Relaxed structures: Ti4C2AsSe

One point defect at a time was put into Ti4C2AsSe: C vacancy; Ti vacancy (site 2 of 2). The perfect cell has 32 atoms. Its lattice was held, and the atoms relaxed.

A neutral C vacancy in Ti4C2AsSe (P-6m2), 32-atom cell, relaxed in r2SCAN (VASP):
{"group": "P3m1", "cell": {"a": 6.486, "c": 11.754}, "sites": [["As", "1c", "2/3", "1/3", 0.0012], ["As", "3d", 0.165, 0.33, 0.0008], ["C", "1a", 0, 0, 0.7495], ["C", "3d", 0.0004, 0.5002, 0.7496], ["C", "3d", 0.5002, 0.0004, 0.25], ["Se", "1b", "1/3", "2/3", 0.4982], ["Se", "3d", 0.3325, 0.1663, 0.4992], ["Ti", "1b", "1/3", "2/3", 0.1546], ["Ti", "1b", "1/3", "2/3", 0.8448], ["Ti", "1c", "2/3", "1/3", 0.3442], ["Ti", "1c", "2/3", "1/3", 0.6563], ["Ti", "3d", 0.1654, 0.3309, 0.6558], ["Ti", "3d", 0.1736, 0.3472, 0.3473], ["Ti", "3d", 0.3322, 0.1661, 0.8452], ["Ti", "3d", 0.3484, 0.1742, 0.1521]]}

A neutral C vacancy in Ti4C2AsSe (P-6m2), 32-atom cell, relaxed in PBEsol (GPAW):
{"group": "P3m1", "cell": {"a": 6.397, "c": 11.743}, "sites": [["As", "1a", 0, 0, 0.001], ["As", "3d", 0.0035, 0.5017, 0.0007], ["C", "1b", "1/3", "2/3", 0.7488], ["C", "3d", 0.3333, 0.1667, 0.2509], ["C", "3d", 0.3339, 0.1669, 0.7488], ["Se", "1c", "2/3", "1/3", 0.4984], ["Se", "3d", 0.167, 0.3341, 0.4993], ["Ti", "1a", 0, 0, 0.3453], ["Ti", "1a", 0, 0, 0.6553], ["Ti", "1c", "2/3", "1/3", 0.1567], ["Ti", "1c", "2/3", "1/3", 0.8427], ["Ti", "3d", 0.0023, 0.5011, 0.6548], ["Ti", "3d", 0.1596, 0.3192, 0.1539], ["Ti", "3d", 0.1668, 0.3336, 0.8436], ["Ti", "3d", 0.5062, 0.0123, 0.3481]]}

A neutral Ti vacancy (site 2 of 2) in Ti4C2AsSe (P-6m2), 32-atom cell, relaxed in r2SCAN (VASP):
{"group": "P3m1", "cell": {"a": 6.486, "c": 11.754}, "sites": [["As", "1b", "1/3", "2/3", 0.0032], ["As", "3d", 0.3247, 0.1624, 0.0007], ["C", "1c", "2/3", "1/3", 0.2484], ["C", "1c", "2/3", "1/3", 0.7472], ["C", "3d", 0.1675, 0.335, 0.7484], ["C", "3d", 0.1754, 0.3507, 0.2573], ["Se", "1a", 0, 0, 0.4982], ["Se", "3d", 0.5015, 0.0031, 0.5009], ["Ti", "1a", 0, 0, 0.842], ["Ti", "1b", "1/3", "2/3", 0.349], ["Ti", "1b", "1/3", "2/3", 0.6532], ["Ti", "3d", 0.0024, 0.5012, 0.1564], ["Ti", "3d", 0.3229, 0.1615, 0.3393], ["Ti", "3d", 0.3336, 0.1668, 0.6537], ["Ti", "3d", 0.5009, 0.0017, 0.844]]}

A neutral Ti vacancy (site 2 of 2) in Ti4C2AsSe (P-6m2), 32-atom cell, relaxed in PBEsol (GPAW):
{"group": "P3m1", "cell": {"a": 6.397, "c": 11.743}, "sites": [["As", "1b", "1/3", "2/3", 0.0033], ["As", "3d", 0.3219, 0.1609, 0.0019], ["C", "1c", "2/3", "1/3", 0.2497], ["C", "1c", "2/3", "1/3", 0.7463], ["C", "3d", 0.1676, 0.3351, 0.7476], ["C", "3d", 0.1738, 0.3477, 0.2567], ["Se", "1a", 0, 0, 0.4986], ["Se", "3d", 0.5014, 0.0028, 0.5004], ["Ti", "1a", 0, 0, 0.8398], ["Ti", "1b", "1/3", "2/3", 0.3499], ["Ti", "1b", "1/3", "2/3", 0.6523], ["Ti", "3d", 0.0023, 0.5011, 0.1592], ["Ti", "3d", 0.3236, 0.1618, 0.3413], ["Ti", "3d", 0.3333, 0.1666, 0.6527], ["Ti", "3d", 0.5011, 0.0021, 0.8415]]}
